Relaxed structures: CdZnSeTe

In CdZnSeTe, one Se atom in 8 was replaced by Cl or As. All runs used one cell of 32 atoms, in which the atoms and the lattice relaxed.

Cl substituting for Se in CdZnSeTe (Pmm2), 1 in 8, relaxed in PBE (VASP):
32
Lattice="-8.8926 0 -6.2403 8.8468 0 -6.1753 -0.0229 -8.7776 -6.2078" pbc="T T T"
Cd -2.314 -6.558 -15.423
Se -2.255 -4.398 -13.839
Se 2.175 -4.359 -13.817
Zn -0.048 -4.384 -12.56
Te -4.476 -6.586 -10.972
Te -0.028 -6.582 -11.031
Te 4.38 -6.553 -11.003
Te -0.082 -2.203 -11.008
Cd -6.75 -6.436 -9.305
Cd 2.12 -2.342 -9.273
Cd 2.157 -6.616 -9.201
Cd -2.227 -6.534 -9.233
Cd -6.712 -2.162 -9.233
Cd -2.292 -2.22 -9.215
Cd 6.643 -2.244 -9.2
Cl 1.739 0 -7.79
Se -2.353 0 -7.665
Se -2.232 -4.38 -7.631
Se 2.197 -4.419 -7.609
Se -6.634 0 -7.635
Zn -0.025 -4.394 -6.352
Zn -4.438 -4.348 -6.382
Zn 4.432 -4.43 -6.349
Zn -4.48 0 -6.29
Zn -0.269 0 -6.292
Zn 5.086 0 -5.966
Te -0.059 -6.575 -4.8
Te -4.453 -2.192 -4.764
Te -0.005 -2.196 -4.823
Te 4.403 -2.225 -4.795
Se -2.019 0 -1.486
Zn 0.114 0 -0.09

As substituting for Se in CdZnSeTe (Pmm2), 1 in 8, spin-polarized, relaxed in PBE (VASP):
{"group": "Fmm2", "cell": {"a": 17.19, "b": 17.517, "c": 12.528}, "sites": [["As", "4a", 0, 0, 0.5119], ["Cd", "8c", 0, 0.1198, 0.3892], ["Cd", "8c", 0, 0.1253, 0.8836], ["Cd", "16e", 0.2487, 0.1247, 0.3852], ["Se", "4a", 0, 0, 0.0088], ["Se", "8b", 0.25, 0.25, 0.0098], ["Se", "8c", 0, 0.2499, 0.5085], ["Se", "8d", 0.2497, 0, 0.5106], ["Te", "16e", 0.1239, 0.1254, 0.2377], ["Te", "16e", 0.1261, 0.1249, 0.7386], ["Zn", "8d", 0.1214, 0, 0.6144], ["Zn", "8d", 0.1249, 0, 0.1171], ["Zn", "16e", 0.1244, 0.2497, 0.6167]]}
